Magnetic moments of FeAl2O4 (I41/amd)

The starting structure is Materials Project mp-30084.

VASP relaxed the atoms and the lattice in PBE+U, with PBE PAW potentials (O, Al, Fe_pv), a 520 eV cutoff, Gaussian smearing of 0.05 eV, U = 5.3 eV on Fe d and 5×5×5 k-points along the computed cell's own vectors. r2SCAN was run once at that geometry, with no U, from the same starting spins. The spins are collinear and spin–orbit coupling is left out, so no moment has an orbital part. An atom's moment is the part within a sphere round it, so the atoms' moments needn't add up to the cell's. In a test, such moments on V to Ni lay typically 0.2 to 0.4 μB from measured ordered moments. In a test, a search of spin orders like the one below ended with antiparallel spins for three in four known antiferromagnets, and with parallel ones for seven in eight ferromagnets.

Computing times, on virtual CPUs of a shared Intel Xeon server
Method | k-points | Work | Runs | Total CPU time
PBE+U (VASP) | 5×5×5 | 1 cell of 14 atoms, relaxed | 15 | 2.3 h
r2SCAN (VASP) | 5×5×5 | 1 cell of 14 atoms, fixed geometry | 1 | 66 min
A total includes any relaxation, mostly from another method's geometry, and further runs for band edges, spin states, other properties or references, whose cells and meshes can differ.

The PBE+U formation energy is against the pure elements, each relaxed by the same method but with no U on Fe. It includes the fitted corrections of Wang et al. (2021) that the Materials Project uses: −0.687 eV for each O and −2.256 eV for each Fe. In a test on known compounds, such values lay typically 0.05 eV per atom from measured enthalpies, and over 0.18 in one case of ten. It doesn't show whether the crystal is stable against other compounds.

Net spin moment of the 14-atom cell: PBE+U gives 0.00 μB, r2SCAN gives 0.00 μB
Formation energy: PBE+U gives −2.906 eV/atom
Volume: PBE+U gives 10.02 Å³ per atom

In PBE+U the state given has antiparallel spins that cancel, and a gap at the computed k-points. Its spins started with sizes of 5 μB on Fe. The crystal was first relaxed from a start with parallel spins, and two other patterns of signs were then tried at that geometry. The lower lay 8 meV per atom of Fe below the first state, so it was relaxed in its turn and was taken further. The first had parallel spins, with a net moment of 8.00 μB for this cell. So small a difference leaves the true order open. While the symmetry was kept, the lowest of these states had partly filled d levels and no gap. So it was relaxed again with no symmetry, which lets the d orbitals fill otherwise. That lowered it by 149 meV per atom, and gave the structure and values here. The orders weren't compared again. Any distortions of under 0.02 Å were then averaged out. The crystal started in the space group Fd-3m and ended in I41/amd. That change may belong to this one state at 0 K, and need not be seen in a sample.

The crystal is tetragonal (I41/amd). Its 14-atom cell in POSCAR format:
FeAl2O4
1.0
0 4.1453 4.081
4.1453 0 4.081
4.1453 4.1453 0
O Al Fe
8 4 2
Direct
0.8583 0.8607 0.8571
0.8254 0.3936 0.39
0.3863 0.3887 0.829
0.3912 0.8278 0.39
0.8583 0.8607 0.4229
0.8534 0.4216 0.8619
0.3863 0.3887 0.3948
0.4192 0.8558 0.8619
0.6223 0.6247 0.6259
0.1223 0.6247 0.6259
0.6223 0.6247 0.1259
0.6223 0.1247 0.6259
0.9973 0.9997 0.0009
0.2473 0.2497 0.2509

Spin moments in μB, in the same order of atoms:
PBE+U: 0.02 −0.02 −0.02 −0.02 0.02 0.02 −0.02 0.02 0.00 0.00 0.00 0.00 3.71 −3.71
r2SCAN: 0.05 −0.05 −0.05 −0.05 0.05 0.05 −0.05 0.05 0.00 0.00 0.00 0.00 3.57 −3.57